Relaxed structures: Sn3Si5C2Ge6

One point defect at a time was put into Sn3Si5C2Ge6: C vacancy (next to 4 Si); Si vacancy (site 1 of 5); H interstitial. The perfect cell has 32 atoms. Its lattice was held, and the atoms relaxed.

Sn3Si5C2Ge6 (P1), relaxed in r2SCAN:
32
Lattice="0 7.7435 0 0.6027 -3.8717 -6.7263 -12.5987 -1.9359 0.0318" pbc="T T T"
Ge -9.308 -1.935 -6.597
Ge -9.308 1.937 -6.597
Sn -2.641 -1.942 -5.879
Sn -2.641 1.93 -5.879
Ge -0.126 -1.929 -5.657
Ge -0.126 1.943 -5.657
Si -6.009 -3.872 -5.283
Si -6.009 0 -5.283
Ge -3.716 -0.006 -4.657
Ge -3.716 3.866 -4.657
Si -9.208 -1.939 -4.206
Si -9.208 1.933 -4.206
Ge -6.847 -1.936 -4.012
Ge -6.847 1.935 -4.012
Sn 0.059 1.936 -3.104
Sn 0.059 5.808 -3.104
Ge -9.865 -0.003 -2.972
Ge -9.865 3.869 -2.972
Si -2.818 0.002 -2.465
Si -2.818 3.873 -2.465
C -0.907 0 -2.349
C -0.907 3.872 -2.349
Ge -3.887 1.938 -1.586
Ge -3.887 5.81 -1.586
Si -6.292 1.937 -1.479
Si -6.292 5.809 -1.479
Si -8.829 0 -0.774
Si -8.829 3.872 -0.774
C -6.913 0 -0.56
C -6.913 3.872 -0.56
Sn -12.513 -1.93 -0.31
Sn -12.513 1.942 -0.31

A neutral C vacancy (next to 4 Si) in Sn3Si5C2Ge6 (P1), 32-atom cell, relaxed in r2SCAN:
31
Lattice="0 7.7435 0 0.6027 -3.8717 -6.7263 -12.5987 -1.9359 0.0318" pbc="T T T"
Ge -9.16 -1.749 -6.668
Ge -9.164 1.749 -6.674
Sn -2.645 -1.925 -5.923
Sn -2.698 1.923 -5.915
Ge -0.106 -1.93 -5.723
Ge -0.183 1.931 -5.668
Si -6.061 -3.867 -5.272
Si -6.12 -0.01 -5.042
Ge -3.761 -0.011 -4.654
Ge -3.746 3.889 -4.688
Si -9.296 -1.939 -4.225
Si -9.276 1.952 -4.226
Ge -6.925 1.94 -3.95
Ge -6.945 -1.944 -3.947
Sn 0.014 1.941 -3.101
Sn 0.006 5.803 -3.146
Ge -9.907 0.009 -2.978
Ge -9.918 3.876 -2.898
Si -2.883 3.874 -2.464
Si -2.828 -0.006 -2.447
C -0.927 -0.01 -2.342
C -0.968 3.884 -2.349
Ge -3.994 1.924 -1.619
Ge -4.004 5.82 -1.619
Si -6.432 -1.759 -1.525
Si -6.423 1.751 -1.522
Si -8.924 0 -0.76
C -6.985 -0.002 -0.624
Si -7.619 3.861 -0.564
Sn -12.436 -1.977 -0.324
Sn -12.44 1.977 -0.341

A neutral C vacancy (next to 4 Si) in Sn3Si5C2Ge6 (P1), 32-atom cell, relaxed in PBEsol:
31
Lattice="0 7.6906 0 0.6033 -3.8453 -6.7268 -12.5488 -1.9227 0.0375" pbc="T T T"
Ge -9.098 -1.698 -6.658
Ge -9.092 1.71 -6.653
Sn -2.58 -1.913 -5.935
Sn -2.679 1.905 -5.922
Ge -0.035 -1.925 -5.688
Ge -0.162 1.908 -5.651
Si -6.055 -3.836 -5.307
Si -6.116 -0.014 -5.105
Ge -3.765 -0.026 -4.653
Ge -3.74 3.876 -4.689
Si -9.311 -1.939 -4.225
Si -9.272 1.958 -4.212
Ge -6.947 -1.926 -3.968
Ge -6.906 1.922 -3.97
Sn 0.017 1.928 -3.077
Sn 0.049 5.762 -3.107
Ge -9.859 0.01 -2.953
Ge -9.802 3.855 -2.781
Si -2.863 3.851 -2.462
Si -2.808 -0.009 -2.437
C -0.916 -0.011 -2.335
C -0.96 3.859 -2.346
Ge -3.997 1.915 -1.628
Ge -4.017 5.779 -1.632
Si -6.441 -1.738 -1.533
Si -6.426 1.733 -1.525
Si -8.891 0.006 -0.734
C -6.952 -0.001 -0.629
Si -7.681 3.843 -0.635
Sn -12.355 -1.978 -0.327
Sn -12.362 1.959 -0.35

A neutral Si vacancy (site 1 of 5) in Sn3Si5C2Ge6 (P1), 32-atom cell, relaxed in r2SCAN:
31
Lattice="0 7.7435 0 0.6027 -3.8717 -6.7263 -12.5987 -1.9359 0.0318" pbc="T T T"
Ge -9.239 -1.939 -6.551
Sn -2.91 -1.914 -6.397
Ge -9.377 1.963 -6.359
Sn -2.583 1.904 -5.962
Ge -0.417 -1.897 -5.783
Ge -0.091 1.885 -5.652
Si -5.943 -3.908 -5.265
Si -5.993 0.045 -5.269
Ge -3.67 -0.074 -4.793
Ge -3.61 3.946 -4.827
Si -9.167 -1.934 -4.165
Ge -6.803 -1.938 -3.94
Si -8.957 1.946 -3.936
Ge -6.495 1.946 -3.865
Sn 0.039 5.807 -3.202
Sn 0.111 1.924 -3.099
Ge -9.792 -0.035 -2.857
Ge -9.852 3.912 -2.891
Si -2.798 -0.033 -2.57
Si -2.781 3.884 -2.595
C -0.892 -0.011 -2.351
C -0.879 3.873 -2.382
Ge -4.211 1.941 -2.166
Ge -3.93 5.791 -1.659
Si -6.354 5.808 -1.268
Si -8.844 3.983 -0.651
Si -8.788 -0.085 -0.638
Sn -12.561 -1.917 -0.267
C -7.011 -0.433 -0.304
Sn -12.458 1.902 -0.344
C -7.06 4.312 -0.313

A neutral Si vacancy (site 1 of 5) in Sn3Si5C2Ge6 (P1), 32-atom cell, relaxed in PBEsol:
31
Lattice="0 7.6906 0 0.6033 -3.8453 -6.7268 -12.5488 -1.9227 0.0375" pbc="T T T"
Ge -9.181 -1.926 -6.55
Sn -2.927 -1.894 -6.473
Ge -9.335 1.96 -6.343
Sn -2.568 1.881 -5.929
Ge -0.452 -1.871 -5.775
Ge -0.066 1.856 -5.642
Si -5.914 -3.864 -5.274
Si -5.981 0.033 -5.276
Ge -3.659 -0.113 -4.765
Ge -3.581 3.951 -4.81
Si -9.149 -1.921 -4.165
Ge -6.779 -1.926 -3.929
Si -8.923 1.932 -3.927
Ge -6.472 1.939 -3.878
Sn 0.028 5.767 -3.193
Sn 0.109 1.906 -3.086
Ge -9.827 3.887 -2.875
Ge -9.757 -0.037 -2.835
Si -2.756 3.859 -2.576
Si -2.778 -0.04 -2.545
C -0.866 3.842 -2.377
C -0.883 -0.012 -2.339
Ge -4.233 1.927 -2.246
Ge -3.91 5.744 -1.638
Si -6.322 5.771 -1.271
Si -8.73 -0.085 -0.635
Si -8.803 3.963 -0.649
Sn -12.386 1.874 -0.352
Sn -12.513 -1.894 -0.258
C -6.952 -0.412 -0.315
C -7.018 4.278 -0.321

A neutral H interstitial in Sn3Si5C2Ge6 (P1), 32-atom cell, relaxed in r2SCAN:
33
Lattice="0 7.7435 0 0.6027 -3.8717 -6.7263 -12.5987 -1.9359 0.0318" pbc="T T T"
Ge -9.213 -2.002 -6.6
Ge -9.395 1.873 -6.542
Sn -2.725 -1.946 -5.859
Sn -2.627 1.934 -5.873
Ge -0.197 -1.896 -5.67
Ge -0.119 1.9 -5.654
Si -6.042 -4.018 -5.278
Si -6.044 -0.002 -5.274
Ge -3.761 0.025 -4.642
Ge -3.746 3.834 -4.596
Si -9.161 -1.969 -4.213
Si -9.241 1.907 -4.153
Ge -6.804 -2.006 -4.012
Ge -6.89 1.92 -3.981
Sn 0.082 1.937 -3.103
Sn 0.084 5.857 -3.119
Ge -9.852 -0.064 -2.957
Ge -9.859 3.875 -2.962
Si -2.848 0.035 -2.454
Si -2.697 3.911 -2.437
C -0.805 3.916 -2.362
C -0.932 0.028 -2.343
Si -5.983 3.044 -2.004
Ge -3.858 2.035 -1.593
Ge -3.88 5.811 -1.584
Si -6.291 5.706 -1.465
H -6.43 0.388 -1.009
Si -8.844 -0.147 -0.752
Si -8.833 3.874 -0.757
C -6.915 4.036 -0.579
C -6.956 -0.429 -0.488
Sn 0.018 0.008 -0.316
Sn -12.43 1.931 -0.32

A neutral H interstitial in Sn3Si5C2Ge6 (P1), 32-atom cell, relaxed in PBEsol:
33
Lattice="0 7.6906 0 0.6033 -3.8453 -6.7268 -12.5488 -1.9227 0.0375" pbc="T T T"
Ge -9.147 -1.971 -6.591
Ge -9.343 1.858 -6.547
Sn -2.62 1.967 -5.865
Sn -2.735 -2.006 -5.833
Ge -0.204 -1.91 -5.653
Ge -0.112 1.877 -5.631
Si -6.076 -3.991 -5.305
Si -6.029 0.006 -5.337
Ge -3.749 0.035 -4.658
Ge -3.822 3.793 -4.475
Si -9.124 -1.946 -4.209
Si -9.225 1.889 -4.161
Ge -6.761 -1.981 -4.012
Ge -6.871 1.88 -3.995
Sn 0.085 1.907 -3.076
Sn 0.098 5.797 -3.1
Ge -9.808 3.851 -2.957
Ge -9.819 -0.062 -2.943
Si -2.816 -0.005 -2.46
Si -2.654 3.825 -2.351
C -0.917 0.008 -2.345
C -0.778 3.874 -2.33
Si -5.901 3.143 -2.111
Ge -3.885 1.953 -1.582
Ge -3.884 5.748 -1.597
Si -6.288 5.727 -1.468
H -6.403 0.462 -1.025
Si -8.804 -0.133 -0.753
Si -8.762 3.858 -0.771
C -6.86 4.039 -0.615
C -6.923 -0.377 -0.506
Sn -12.517 -1.935 -0.288
Sn -12.357 1.895 -0.292
